Relaxed structures: Ag2GeSiS4

In Ag2GeSiS4, every Ag atom was replaced by Li or Au. Each began in the structure of Ag2GeSiS4, and the atoms and the lattice relaxed within its symmetry.

Ag2GeSiS4 (Fmm2), relaxed in SCAN (GPAW):
{"group": "Fmm2", "cell": {"a": 7.064, "b": 8.741, "c": 11.101}, "sites": [["Ag", "8b", 0.25, 0.25, 0.4971], ["Ge", "4a", 0, 0, 0.2258], ["S", "8c", 0, 0.2039, 0.6642], ["S", "8d", 0.2473, 0, 0.8809], ["Si", "4a", 0, 0, 0.7634]]}

Ag2GeSiS4 (Fmm2), relaxed in LDA (SIESTA):
{"group": "Fmm2", "cell": {"a": 6.981, "b": 8.674, "c": 10.659}, "sites": [["Ag", "8b", 0.25, 0.25, 0.4959], ["Ge", "4a", 0, 0, 0.2186], ["S", "8c", 0, 0.2078, 0.6633], ["S", "8d", 0.2493, 0, 0.3857], ["Si", "4a", 0, 0, 0.765]]}

Li2GeSiS4 (Fmm2), relaxed in PBEsol (our DFT code):
{"group": "Fmm2", "cell": {"a": 7.015, "b": 8.719, "c": 10.281}, "sites": [["Ge", "4a", 0, 0, 0.2252], ["Li", "8b", 0.25, 0.25, 0.0004], ["S", "8c", 0, 0.2058, 0.654], ["S", "8d", 0.2455, 0, 0.8895], ["Si", "4a", 0, 0, 0.7607]]}

Li2GeSiS4 (Fmm2), relaxed in SCAN (GPAW):
{"group": "Fmm2", "cell": {"a": 7.074, "b": 8.721, "c": 10.482}, "sites": [["Ge", "4a", 0, 0, 0.2277], ["Li", "8b", 0.25, 0.25, 0.0024], ["S", "8c", 0, 0.2035, 0.6536], ["S", "8d", 0.2431, 0, 0.8868], ["Si", "4a", 0, 0, 0.7601]]}

Li2GeSiS4 (Fmm2), relaxed in LDA (SIESTA):
{"group": "Fmm2", "cell": {"a": 7.006, "b": 8.751, "c": 9.862}, "sites": [["Ge", "4a", 0, 0, 0.2221], ["Li", "8b", 0.25, 0.25, 0.4961], ["S", "8c", 0, 0.2074, 0.653], ["S", "8d", 0.2452, 0, 0.8958], ["Si", "4a", 0, 0, 0.7618]]}

Au2GeSiS4 (Fmm2), unstable to distortion according to a learned potential, relaxed in PBEsol (our DFT code) (doubtful: two programs disagree under PBEsol):
{"group": "Fmm2", "cell": {"a": 7.084, "b": 8.607, "c": 10.67}, "sites": [["Au", "8b", 0.25, 0.25, 0.4921], ["Ge", "4a", 0, 0, 0.2184], ["S", "8c", 0, 0.2075, 0.6636], ["S", "8d", 0.2495, 0, 0.3877], ["Si", "4a", 0, 0, 0.7681]]}

Au2GeSiS4 (Fmm2), unstable to distortion according to a learned potential, relaxed in SCAN (GPAW):
{"group": "Fmm2", "cell": {"a": 7.112, "b": 8.649, "c": 10.857}, "sites": [["Au", "8b", 0.25, 0.25, 0.4887], ["Ge", "4a", 0, 0, 0.2236], ["S", "8c", 0, 0.2051, 0.6649], ["S", "8d", 0.2479, 0, 0.8876], ["Si", "4a", 0, 0, 0.7675]]}

Au2GeSiS4 (Fmm2), unstable to distortion according to a learned potential, relaxed in LDA (SIESTA):
{"group": "Fmm2", "cell": {"a": 6.966, "b": 8.622, "c": 10.605}, "sites": [["Au", "8b", 0.25, 0.25, 0.4919], ["Ge", "4a", 0, 0, 0.2122], ["S", "8c", 0, 0.2076, 0.6659], ["S", "8d", 0.2445, 0, 0.3878], ["Si", "4a", 0, 0, 0.7701]]}

Au2GeSiS4 (Fmm2), held on the lattice of Ag2GeSiS4, relaxed in r2SCAN (our DFT code):
{"group": "Fmm2", "cell": {"a": 7.046, "b": 8.782, "c": 11.128}, "sites": [["Au", "8b", 0.25, 0.25, 0.4853], ["Ge", "4a", 0, 0, 0.2293], ["S", "8c", 0, 0.2021, 0.6661], ["S", "8d", 0.2473, 0, 0.8878], ["Si", "4a", 0, 0, 0.7658]]}

Au2GeSiS4 (Fmm2), held on the lattice of Ag2GeSiS4, relaxed in PBEsol (our DFT code):
{"group": "Fmm2", "cell": {"a": 7.048, "b": 8.678, "c": 10.843}, "sites": [["Au", "8b", 0.25, 0.25, 0.4907], ["Ge", "4a", 0, 0, 0.2225], ["S", "8c", 0, 0.2062, 0.6634], ["S", "8d", 0.2492, 0, 0.8882], ["Si", "4a", 0, 0, 0.7666]]}

Au2GeSiS4 (Fmm2), held on the lattice of Ag2GeSiS4, relaxed in SCAN (GPAW):
{"group": "Fmm2", "cell": {"a": 7.064, "b": 8.741, "c": 11.101}, "sites": [["Au", "8b", 0.25, 0.25, 0.4856], ["Ge", "4a", 0, 0, 0.2286], ["S", "8c", 0, 0.203, 0.6654], ["S", "8d", 0.2468, 0, 0.8883], ["Si", "4a", 0, 0, 0.7661]]}

Au2GeSiS4 (Fmm2), held on the lattice of Ag2GeSiS4, relaxed in LDA (SIESTA):
{"group": "Fmm2", "cell": {"a": 6.98, "b": 8.673, "c": 10.659}, "sites": [["Au", "8b", 0.25, 0.25, 0.4915], ["Ge", "4a", 0, 0, 0.2148], ["S", "8c", 0, 0.2072, 0.6654], ["S", "8d", 0.2461, 0, 0.388], ["Si", "4a", 0, 0, 0.7688]]}
